Relaxed structures from a DFT study of Ni on Zn's site in ZnTe (F-43m)

They can include metastable forms and reference structures, such as a clean host or a free molecule. Learned potentials proposed many of the starting structures, and made any amorphous part.

A periodic cell (NiTe64Zn63, charge +1, net moment 3 μB), relaxed in r2SCAN+rVV10:
128
Lattice="-12.1628 0 12.1628 0 12.1628 12.1628 -12.1628 12.1628 0" pbc="T T T"
Zn -3.015 3.022 0.005
Zn -6.073 6.078 0.004
Zn -0.006 3.023 3.016
Zn -6.085 3.053 3.043
Zn -9.121 6.089 3.042
Zn -3.046 6.088 3.045
Zn -12.16 9.138 3.037
Zn -6.082 9.125 3.044
Zn -3.057 0.024 3.057
Te -4.562 4.561 4.562
Te -7.601 7.601 4.561
Te -10.642 10.646 4.561
Te -13.68 13.683 4.566
Zn -6.081 0.017 6.081
Zn -9.12 3.053 6.078
Zn -3.044 3.053 6.084
Zn -12.159 6.079 6.089
Zn -6.081 6.09 6.081
Zn -0.004 6.079 6.073
Zn -15.2 9.125 6.086
Zn -9.119 9.124 6.081
Zn -3.045 9.124 6.081
Zn -12.16 12.165 6.091
Zn -9.123 15.203 6.08
Te -7.6 4.561 7.601
Te -10.643 7.602 7.602
Te -4.561 7.601 7.602
Te -13.683 10.64 7.603
Te -7.602 10.642 7.602
Te -16.721 13.683 7.604
Te -10.639 13.685 7.604
Te -13.681 16.724 7.604
Zn -9.107 0.024 9.105
Zn -12.159 3.022 9.147
Zn -6.079 3.053 9.119
Zn -15.2 6.081 9.125
Zn -9.118 6.088 9.117
Zn -3.042 6.089 9.12
Zn -18.24 9.125 9.126
Zn -12.163 9.126 9.124
Zn -6.081 9.125 9.118
Zn -15.201 12.164 9.124
Zn -9.123 12.165 9.123
Zn -12.162 15.205 9.124
Zn -6.08 15.204 9.123
Zn -9.123 18.245 9.123
Te -10.644 4.563 10.643
Te -13.684 7.601 10.641
Te -7.602 7.602 10.643
Te -16.723 10.64 10.643
Te -10.642 10.642 10.643
Te -4.561 10.647 10.642
Te -19.76 13.682 10.646
Te -13.683 13.683 10.643
Te -7.602 13.685 10.641
Te -16.721 16.724 10.644
Te -10.641 16.725 10.642
Te -13.679 19.77 10.647
Zn -9.147 3.023 12.155
Zn -12.163 6.095 12.163
Zn -6.089 6.079 12.158
Zn -21.287 9.137 12.167
Zn -15.201 9.126 12.163
Zn -9.124 9.126 12.162
Zn -3.039 9.137 12.157
Zn -18.235 12.165 12.166
Zn -12.163 12.167 12.163
Zn -6.09 12.165 12.16
Zn -15.201 15.205 12.163
Zn -9.124 15.205 12.162
Zn -12.162 18.245 12.164
Ni -12.158 24.215 12.165
Te -22.888 13.61 13.6
Te -13.682 4.563 13.682
Te -16.723 7.602 13.683
Te -10.64 7.601 13.685
Te -19.764 10.647 13.684
Te -13.683 10.642 13.683
Te -7.602 10.64 13.684
Te -16.722 13.685 13.686
Te -10.642 13.683 13.684
Te -4.565 13.683 13.681
Te -19.781 16.703 13.68
Te -13.684 16.725 13.685
Te -7.603 16.724 13.682
Te -16.721 19.765 13.681
Te -10.645 19.771 13.68
Te -13.677 22.852 13.675
Zn -9.125 6.082 15.2
Zn -12.163 9.126 15.201
Zn -6.086 9.125 15.2
Zn -21.313 12.176 15.176
Zn -15.202 12.165 15.203
Zn -9.124 12.164 15.201
Zn -18.245 15.203 15.203
Zn -12.163 15.205 15.202
Zn -15.202 18.245 15.203
Te -13.682 7.602 16.724
Te -16.723 10.642 16.724
Te -10.642 10.641 16.724
Te -19.777 13.678 16.711
Te -13.685 13.685 16.723
Te -7.603 13.683 16.722
Te -22.808 16.704 16.708
Te -16.724 16.721 16.725
Te -10.643 16.724 16.722
Te -19.767 19.761 16.722
Te -13.68 19.765 16.722
Te -16.726 22.801 16.727
Zn -9.126 9.125 18.239
Zn -18.244 12.166 18.244
Zn -12.165 12.165 18.235
Zn -15.203 15.203 18.245
Zn -18.244 18.248 18.244
Te -13.684 10.646 19.764
Te -16.711 13.678 19.777
Te -10.645 13.684 19.761
Te -19.763 16.721 19.764
Te -13.679 16.704 19.782
Te -22.807 19.764 19.767
Te -16.721 19.761 19.767
Te -19.761 22.801 19.762
Zn -12.168 9.137 21.286
Zn -15.177 12.176 21.311
Te -16.706 16.703 22.81
Te -19.766 19.765 22.808
Te -22.811 22.849 22.811
Te -13.597 13.604 22.892

A periodic cell (NiTe27Zn26, charge +1, net moment 3 μB), relaxed in HSE06:
54
Lattice="9.1221 0 -9.1221 0 9.1221 -9.1221 9.1221 9.1221 0" pbc="T T T"
Te 10.573 10.579 -16.794
Te 13.671 13.662 -16.729
Te 16.677 16.743 -16.678
Zn 9.123 6.098 -15.19
Zn 12.144 9.154 -15.222
Zn 15.2 12.171 -15.2
Te 10.647 7.606 -13.687
Te 7.607 10.644 -13.672
Te 13.682 10.635 -13.684
Te 10.639 13.663 -13.694
Te 16.727 13.663 -13.672
Te 13.683 16.7 -13.682
Zn 6.088 6.083 -12.153
Zn 12.168 6.099 -12.164
Zn 9.126 9.128 -12.155
Zn 12.167 12.171 -12.164
Zn 9.128 3.037 -12.141
Zn 15.221 9.153 -12.144
Te 10.686 16.745 -10.687
Te 10.646 4.559 -10.644
Te 7.601 7.596 -10.641
Te 13.687 7.604 -10.646
Te 4.572 10.645 -10.637
Te 10.644 10.641 -10.643
Te 16.791 10.582 -10.575
Te 7.609 13.697 -10.633
Te 13.693 13.664 -10.636
Zn 6.103 3.036 -9.114
Zn 12.142 3.034 -9.124
Zn 3.052 6.099 -9.12
Zn 9.123 6.09 -9.121
Zn 15.193 6.097 -9.119
Zn 6.086 9.128 -9.117
Zn 12.159 9.127 -9.124
Zn 9.122 12.17 -9.121
Ni 9.118 18.106 -9.123
Te 7.599 4.559 -7.597
Te 4.558 7.605 -7.596
Te 10.642 7.595 -7.602
Te 7.599 10.641 -7.6
Te 13.672 10.644 -7.605
Te 10.634 13.696 -7.609
Zn 9.121 3.034 -6.101
Zn 3.036 3.067 -6.086
Zn 6.08 6.099 -6.075
Zn 12.158 6.082 -6.087
Zn 9.119 9.127 -6.086
Zn 6.048 0.05 -6.043
Te 4.561 4.556 -4.56
Te 7.598 7.606 -4.556
Te 10.637 10.644 -4.571
Zn 3.077 0.05 -3.074
Zn 9.126 6.097 -3.051
Zn 6.089 3.068 -3.033

A periodic cell (NiTe27Zn26, net moment 2 μB), relaxed in HSE06:
54
Lattice="9.1221 0 -9.1221 0 9.1221 -9.1221 9.1221 9.1221 0" pbc="T T T"
Zn 12.17 12.159 -18.226
Te 16.772 16.771 -16.78
Te 10.68 10.604 -16.684
Te 13.694 13.694 -16.727
Zn 9.117 6.112 -15.222
Zn 9.14 12.159 -15.194
Zn 15.209 12.178 -15.204
Zn 12.169 15.21 -15.198
Te 10.642 7.587 -13.674
Te 7.606 10.636 -13.683
Te 13.685 10.654 -13.68
Te 10.639 13.694 -13.672
Te 16.73 13.692 -13.689
Te 13.684 16.732 -13.682
Zn 6.078 6.085 -12.164
Zn 12.151 6.062 -12.153
Zn 9.124 9.122 -12.157
Zn 6.084 12.166 -12.159
Zn 12.162 12.178 -12.155
Zn 18.228 12.151 -12.162
Te 16.695 10.585 -10.671
Te 10.633 4.528 -10.634
Te 7.603 7.59 -10.64
Te 13.67 7.584 -10.647
Te 4.559 10.635 -10.637
Te 10.642 10.642 -10.642
Te 7.601 13.685 -10.644
Te 13.676 13.691 -10.633
Te 10.587 16.771 -10.593
Ni 9.131 0.109 -9.114
Zn 3.02 6.111 -9.124
Zn 9.123 6.073 -9.12
Zn 15.221 6.108 -9.12
Zn 6.086 9.122 -9.119
Zn 12.16 9.121 -9.123
Zn 9.122 12.173 -9.121
Zn 15.205 12.15 -9.136
Te 7.609 4.528 -7.609
Te 4.569 7.587 -7.601
Te 10.641 7.589 -7.603
Te 7.601 10.642 -7.601
Te 13.681 10.636 -7.606
Te 10.639 13.687 -7.602
Zn 6.099 0.006 -6.098
Zn 3.037 3.047 -6.083
Zn 6.09 6.063 -6.093
Zn 9.12 9.121 -6.084
Zn 3.075 9.102 -6.045
Te 4.56 4.551 -4.561
Te 7.597 7.584 -4.573
Te 10.637 10.636 -4.562
Zn 6.051 9.1 -3.071
Zn 3.023 0.006 -3.022
Zn 9.126 6.109 -3.023

A periodic cell (NiTe27Zn26, charge -1, net moment 1 μB), relaxed in HSE06:
54
Lattice="9.1221 0 -9.1221 0 9.1221 -9.1221 9.1221 9.1221 0" pbc="T T T"
Zn 12.137 12.149 -18.196
Zn 15.225 15.221 -18.207
Te 10.617 10.603 -16.756
Te 16.771 16.727 -16.766
Te 13.677 13.682 -16.72
Zn 12.136 9.161 -15.22
Zn 9.164 12.143 -15.227
Zn 15.192 12.172 -15.189
Zn 12.171 15.208 -15.187
Zn 18.213 15.222 -15.219
Zn 15.245 18.207 -15.24
Te 10.643 7.591 -13.689
Te 7.6 10.636 -13.695
Te 13.68 10.626 -13.68
Te 10.635 13.68 -13.679
Te 16.718 13.685 -13.678
Te 13.68 16.741 -13.679
Zn 9.121 9.122 -12.171
Zn 6.079 12.15 -12.155
Zn 12.172 12.172 -12.166
Zn 15.189 15.21 -12.166
Zn 12.153 6.086 -12.148
Zn 15.223 9.16 -12.135
Zn 18.201 12.153 -12.138
Zn 9.156 15.228 -12.127
Zn 12.118 18.208 -12.114
Te 10.637 4.542 -10.636
Te 7.596 7.597 -10.636
Te 13.692 7.59 -10.641
Te 4.54 10.635 -10.636
Te 10.643 10.636 -10.641
Te 16.756 10.608 -10.623
Te 7.595 13.676 -10.643
Te 13.679 13.684 -10.631
Te 10.577 16.761 -10.576
Zn 15.23 12.143 -9.162
Ni 9.096 0.045 -9.099
Zn 9.12 6.073 -9.116
Zn 6.061 9.122 -9.113
Zn 12.177 9.122 -9.118
Zn 9.12 12.171 -9.114
Zn 12.129 15.231 -9.148
Te 7.598 4.541 -7.599
Te 4.546 7.589 -7.592
Te 10.639 7.597 -7.596
Te 7.595 10.631 -7.593
Te 13.697 10.636 -7.598
Te 10.647 13.676 -7.591
Zn 6.085 6.085 -6.08
Zn 9.118 9.121 -6.058
Zn 12.161 12.149 -6.073
Te 4.556 4.551 -4.554
Te 7.595 7.59 -4.543
Te 10.638 10.635 -4.539

A periodic cell (NiTe27Zn26, charge -2), relaxed in HSE06:
54
Lattice="9.1221 0 -9.1221 0 9.1221 -9.1221 9.1221 9.1221 0" pbc="T T T"
Zn 12.087 12.092 -18.181
Zn 15.239 15.247 -18.173
Te 10.511 10.514 -16.853
Te 16.798 16.806 -16.822
Te 13.662 13.658 -16.748
Zn 12.089 9.201 -15.277
Zn 9.185 12.092 -15.278
Zn 18.156 15.253 -15.26
Zn 15.243 18.17 -15.257
Zn 15.175 12.171 -15.191
Zn 12.162 15.177 -15.202
Te 10.63 7.592 -13.715
Te 7.584 10.636 -13.708
Te 13.671 10.607 -13.695
Te 10.617 13.658 -13.703
Te 16.726 13.665 -13.683
Te 13.674 16.709 -13.69
Zn 12.143 6.101 -12.159
Zn 9.117 9.125 -12.193
Zn 6.084 12.163 -12.16
Zn 12.174 12.171 -12.191
Zn 15.192 15.185 -12.174
Zn 15.253 9.198 -12.111
Zn 18.163 12.099 -12.107
Zn 9.192 15.247 -12.124
Zn 12.107 18.17 -12.121
Te 10.637 4.533 -10.655
Te 4.537 10.636 -10.659
Te 10.637 10.637 -10.652
Te 7.592 13.697 -10.65
Te 7.596 7.593 -10.649
Te 13.694 7.592 -10.647
Te 13.681 13.665 -10.64
Te 10.542 16.806 -10.565
Te 16.822 10.525 -10.542
Zn 15.257 12.101 -9.2
Zn 12.106 15.254 -9.209
Zn 9.117 6.054 -9.127
Zn 6.052 9.124 -9.127
Zn 12.18 9.124 -9.127
Zn 9.116 12.188 -9.127
Ni 9.105 18.207 -9.137
Te 7.589 4.534 -7.606
Te 4.531 7.592 -7.613
Te 10.636 7.59 -7.607
Te 7.593 10.637 -7.606
Te 13.691 10.639 -7.6
Te 10.635 13.701 -7.608
Zn 6.086 6.102 -6.1
Zn 9.117 9.124 -6.062
Zn 12.147 12.167 -6.095
Te 4.554 4.564 -4.568
Te 10.643 10.639 -4.55
Te 7.596 7.592 -4.548

A periodic cell (NiTe27Zn26, charge +1, net moment 3 μB), relaxed in DD-RSH-CAM:
54
Lattice="9.1221 0 -9.1221 0 9.1221 -9.1221 9.1221 9.1221 0" pbc="T T T"
Te 10.604 10.608 -16.763
Te 13.669 13.661 -16.729
Te 16.669 16.706 -16.669
Zn 9.118 6.09 -15.184
Zn 12.148 9.154 -15.217
Zn 15.202 12.172 -15.2
Te 10.643 7.604 -13.685
Te 7.604 10.646 -13.672
Te 13.682 10.632 -13.683
Te 10.638 13.661 -13.696
Te 16.728 13.662 -13.669
Te 13.683 16.708 -13.682
Zn 6.087 6.085 -12.155
Zn 12.167 6.101 -12.164
Zn 9.123 9.131 -12.158
Zn 12.166 12.173 -12.163
Zn 9.124 3.037 -12.144
Zn 15.219 9.154 -12.147
Te 10.695 16.708 -10.695
Te 10.645 4.56 -10.646
Te 7.603 7.595 -10.64
Te 13.687 7.604 -10.642
Te 4.571 10.646 -10.64
Te 10.641 10.639 -10.64
Te 16.76 10.611 -10.605
Te 7.611 13.698 -10.633
Te 13.696 13.662 -10.636
Zn 6.101 3.037 -9.118
Zn 12.144 3.036 -9.122
Zn 3.058 6.091 -9.125
Zn 9.123 6.088 -9.12
Zn 15.187 6.089 -9.115
Zn 6.085 9.131 -9.12
Zn 12.161 9.131 -9.121
Zn 9.123 12.175 -9.121
Ni 9.119 18.128 -9.122
Te 7.599 4.559 -7.597
Te 4.558 7.604 -7.6
Te 10.641 7.595 -7.602
Te 7.603 10.639 -7.602
Te 13.674 10.646 -7.602
Te 10.633 13.698 -7.609
Zn 6.054 0.044 -6.051
Zn 9.123 3.036 -6.099
Zn 3.033 3.07 -6.089
Zn 6.08 6.101 -6.077
Zn 12.159 6.085 -6.085
Zn 9.122 9.131 -6.083
Te 4.561 4.558 -4.56
Te 7.601 7.604 -4.557
Te 10.641 10.646 -4.571
Zn 3.07 0.044 -3.067
Zn 9.129 6.09 -3.056
Zn 6.091 3.07 -3.03

A periodic cell (NiTe27Zn26, net moment 2 μB), relaxed in DD-RSH-CAM:
54
Lattice="9.1221 0 -9.1221 0 9.1221 -9.1221 9.1221 9.1221 0" pbc="T T T"
Te 16.747 16.748 -16.756
Te 10.699 10.647 -16.665
Te 13.693 13.693 -16.724
Zn 9.116 6.104 -15.218
Zn 9.132 12.168 -15.184
Te 10.642 7.588 -13.675
Te 7.603 10.635 -13.683
Te 13.685 10.653 -13.68
Te 10.643 13.693 -13.672
Te 16.728 13.692 -13.689
Te 13.684 16.734 -13.682
Zn 6.079 6.088 -12.164
Zn 3.029 9.121 -12.15
Zn 9.124 9.123 -12.159
Zn 6.084 12.163 -12.159
Zn 12.16 12.174 -12.154
Te 16.68 10.623 -10.685
Te 10.634 4.531 -10.636
Te 7.604 7.595 -10.639
Te 13.671 7.587 -10.646
Te 4.561 10.635 -10.641
Te 10.641 10.64 -10.641
Te 7.601 13.684 -10.643
Te 13.676 13.692 -10.636
Te 10.61 16.747 -10.618
Ni 9.134 0.1 -9.11
Zn 3.025 6.103 -9.126
Zn 9.123 6.074 -9.12
Zn 15.215 6.1 -9.121
Zn 6.084 9.123 -9.119
Zn 12.161 9.122 -9.123
Zn 3.058 12.167 -9.11
Zn 9.122 12.171 -9.121
Zn 15.195 12.157 -9.134
Te 7.607 4.531 -7.609
Te 4.569 7.588 -7.6
Te 10.64 7.594 -7.604
Te 7.602 10.64 -7.603
Te 13.681 10.635 -7.604
Te 10.64 13.686 -7.602
Zn 6.093 -0.002 -6.093
Zn 6.089 6.061 -6.091
Zn 12.168 6.091 -6.076
Zn 9.12 9.123 -6.083
Zn 6.089 12.174 -6.084
Zn 12.158 12.164 -6.084
Zn 3.075 9.095 -6.046
Te 4.559 4.55 -4.562
Te 7.598 7.587 -4.572
Te 10.639 10.635 -4.561
Zn 6.052 9.095 -3.069
Zn 3.03 6.061 -3.032
Zn 9.124 6.1 -3.029
Zn 9.109 12.158 -3.049

A periodic cell (NiTe27Zn26, charge -1, net moment 1 μB), relaxed in DD-RSH-CAM:
54
Lattice="9.1221 0 -9.1221 0 9.1221 -9.1221 9.1221 9.1221 0" pbc="T T T"
Zn 12.136 12.146 -18.195
Zn 15.225 15.221 -18.206
Te 10.616 10.613 -16.741
Te 13.678 13.682 -16.721
Te 16.755 16.733 -16.75
Zn 12.138 9.158 -15.219
Zn 9.162 12.148 -15.221
Zn 15.193 12.171 -15.19
Zn 12.171 15.209 -15.187
Zn 18.212 15.222 -15.22
Zn 15.237 18.21 -15.232
Te 10.644 7.59 -13.689
Te 7.599 10.639 -13.694
Te 13.68 10.626 -13.68
Te 10.637 13.681 -13.679
Te 16.72 13.685 -13.678
Te 13.679 16.741 -13.678
Zn 9.121 9.122 -12.172
Zn 6.077 12.149 -12.156
Zn 12.171 12.171 -12.166
Zn 15.189 15.211 -12.166
Zn 12.155 6.084 -12.15
Zn 15.222 9.157 -12.138
Zn 18.2 12.151 -12.137
Zn 9.154 15.222 -12.133
Zn 12.123 18.207 -12.12
Te 10.639 4.542 -10.637
Te 7.596 7.598 -10.635
Te 13.692 7.589 -10.642
Te 4.54 10.637 -10.637
Te 10.643 10.636 -10.64
Te 16.739 10.62 -10.622
Te 7.593 13.675 -10.645
Te 13.679 13.685 -10.633
Te 10.603 16.736 -10.599
Zn 15.223 12.15 -9.158
Ni 9.11 0.048 -9.115
Zn 9.12 6.071 -9.116
Zn 6.06 9.122 -9.113
Zn 12.177 9.121 -9.118
Zn 9.12 12.172 -9.114
Zn 12.136 15.223 -9.146
Te 7.597 4.543 -7.597
Te 4.547 7.588 -7.591
Te 10.639 7.598 -7.597
Te 7.595 10.632 -7.593
Te 13.697 10.639 -7.597
Te 10.649 13.675 -7.589
Zn 6.084 6.083 -6.08
Zn 9.118 9.121 -6.057
Zn 12.163 12.148 -6.072
Te 4.557 4.552 -4.554
Te 7.594 7.588 -4.544
Te 10.639 10.637 -4.539

A periodic cell (NiTe27Zn26, charge -2), relaxed in DD-RSH-CAM:
54
Lattice="9.1221 0 -9.1221 0 9.1221 -9.1221 9.1221 9.1221 0" pbc="T T T"
Zn 12.081 12.086 -18.178
Zn 15.243 15.25 -18.169
Te 10.501 10.505 -16.864
Te 13.661 13.657 -16.754
Te 16.804 16.813 -16.828
Zn 12.083 9.205 -15.282
Zn 9.188 12.086 -15.284
Zn 18.152 15.257 -15.264
Zn 15.246 18.167 -15.261
Zn 15.175 12.17 -15.19
Zn 12.162 15.176 -15.202
Te 10.632 7.591 -13.718
Te 7.582 10.639 -13.71
Te 13.67 10.6 -13.695
Te 10.611 13.657 -13.703
Te 16.732 13.664 -13.683
Te 13.674 16.714 -13.69
Zn 12.143 6.102 -12.16
Zn 9.117 9.124 -12.197
Zn 6.084 12.164 -12.16
Zn 12.175 12.17 -12.192
Zn 15.192 15.184 -12.174
Zn 15.258 9.201 -12.106
Zn 18.16 12.094 -12.102
Zn 9.197 15.251 -12.121
Zn 12.104 18.167 -12.117
Te 10.64 4.531 -10.657
Te 4.534 10.639 -10.661
Te 10.637 10.638 -10.651
Te 7.591 13.701 -10.652
Te 7.597 7.595 -10.647
Te 13.698 7.591 -10.649
Te 13.681 13.665 -10.634
Te 10.537 16.813 -10.559
Te 16.83 10.518 -10.532
Zn 15.262 12.096 -9.203
Zn 12.102 15.258 -9.212
Zn 9.117 6.049 -9.127
Zn 6.048 9.124 -9.127
Zn 12.184 9.124 -9.127
Zn 9.116 12.191 -9.128
Ni 9.104 18.206 -9.137
Te 7.587 4.531 -7.603
Te 4.527 7.592 -7.611
Te 10.635 7.592 -7.608
Te 7.593 10.638 -7.606
Te 13.694 10.643 -7.598
Te 10.637 13.705 -7.606
Zn 6.085 6.102 -6.099
Zn 9.117 9.124 -6.058
Zn 12.148 12.168 -6.095
Te 4.554 4.566 -4.567
Te 7.594 7.591 -4.543
Te 10.645 10.643 -4.548
